Relaxed structures: CdTe

In CdTe, a fraction x of the Cd atoms was replaced by Zn. Every composition used one cell of 16 atoms with 8 of these sites, and the atoms and the lattice relaxed.

ZnCdTe2 (Pmc21), relaxed in PBEsol:
{"group": "Pmc2_1", "cell": {"a": 4.41, "b": 7.696, "c": 7.284}, "sites": [["Cd", "2a", 0, 0.33, 0.9968], ["Te", "2a", 0, 0.3218, 0.6117], ["Te", "2b", 0.5, 0.1522, 0.139], ["Zn", "2b", 0.5, 0.1628, 0.5009]]}

Zn3CdTe4 (P63mc), relaxed in PBEsol:
{"group": "P6_3mc", "cell": {"a": 8.704, "c": 7.164}, "sites": [["Cd", "2b", "1/3", "2/3", 0.4951], ["Te", "2b", "1/3", "2/3", 0.1048], ["Te", "6c", 0.1604, 0.3208, 0.6322], ["Zn", "6c", 0.1648, 0.3295, 0]]}
